Relaxed structures: CsPbBr3

In CsPbBr3, a fraction x of the Cs atoms was replaced by Rb. Every composition used one cell of 20 atoms with 4 of these sites, and the atoms and the lattice relaxed.

CsPbBr3 (Pm-3m), relaxed in HSE06 (VASP):
{"group": "Pm-3m", "cell": {"a": 5.961}, "sites": [["Br", "3c", 0, 0.5, 0.5], ["Cs", "1a", 0, 0, 0], ["Pb", "1b", 0.5, 0.5, 0.5]]}

Cs3RbPb4Br12 (Im-3m), unstable to distortion according to a learned potential, relaxed in PBEsol (VASP):
{"group": "Im-3m", "cell": {"a": 11.738}, "sites": [["Br", "24h", 0, 0.2492, 0.2492], ["Cs", "6b", 0, 0, 0.5], ["Pb", "8c", 0.25, 0.25, 0.25], ["Rb", "2a", 0, 0, 0]]}

Cs3RbPb4Br12 (Im-3m), unstable to distortion according to a learned potential, relaxed in r2SCAN (VASP):
{"group": "Im-3m", "cell": {"a": 11.864}, "sites": [["Br", "24h", 0, 0.2491, 0.2491], ["Cs", "6b", 0, 0, 0.5], ["Pb", "8c", 0.25, 0.25, 0.25], ["Rb", "2a", 0, 0, 0]]}

CsRbPb2Br6 (P4/mmm), relaxed in HSE06 (VASP):
{"group": "P4/mmm", "cell": {"a": 8.417, "c": 5.951}, "sites": [["Br", "2f", 0, 0.5, 0], ["Br", "4k", 0.2481, 0.2481, 0.5], ["Cs", "1c", 0.5, 0.5, 0], ["Pb", "2e", 0, 0.5, 0.5], ["Rb", "1a", 0, 0, 0]]}

CsRbPb2Br6 (P4/mmm), relaxed in PBEsol (VASP):
{"group": "P4/mmm", "cell": {"a": 8.295, "c": 5.865}, "sites": [["Br", "2f", 0, 0.5, 0], ["Br", "4k", 0.2484, 0.2484, 0.5], ["Cs", "1c", 0.5, 0.5, 0], ["Pb", "2e", 0, 0.5, 0.5], ["Rb", "1a", 0, 0, 0]]}

CsRbPb2Br6 (P4/mmm), relaxed in r2SCAN (VASP):
{"group": "P4/mmm", "cell": {"a": 8.384, "c": 5.927}, "sites": [["Br", "2f", 0, 0.5, 0], ["Br", "4k", 0.2482, 0.2482, 0.5], ["Cs", "1c", 0.5, 0.5, 0], ["Pb", "2e", 0, 0.5, 0.5], ["Rb", "1a", 0, 0, 0]]}

CsRb3Pb4Br12 (Im-3m), unstable to distortion according to a learned potential, relaxed in PBEsol (VASP):
{"group": "Im-3m", "cell": {"a": 11.726}, "sites": [["Br", "24h", 0, 0.2508, 0.2508], ["Cs", "2a", 0, 0, 0], ["Pb", "8c", 0.25, 0.25, 0.25], ["Rb", "6b", 0, 0, 0.5]]}

CsRb3Pb4Br12 (Im-3m), unstable to distortion according to a learned potential, relaxed in r2SCAN (VASP):
{"group": "Im-3m", "cell": {"a": 11.847}, "sites": [["Br", "24h", 0, 0.2509, 0.2509], ["Cs", "2a", 0, 0, 0], ["Pb", "8c", 0.25, 0.25, 0.25], ["Rb", "6b", 0, 0, 0.5]]}

RbPbBr3 (Pm-3m), relaxed in HSE06 (VASP):
{"group": "Pm-3m", "cell": {"a": 5.941}, "sites": [["Br", "3c", 0, 0.5, 0.5], ["Pb", "1b", 0.5, 0.5, 0.5], ["Rb", "1a", 0, 0, 0]]}
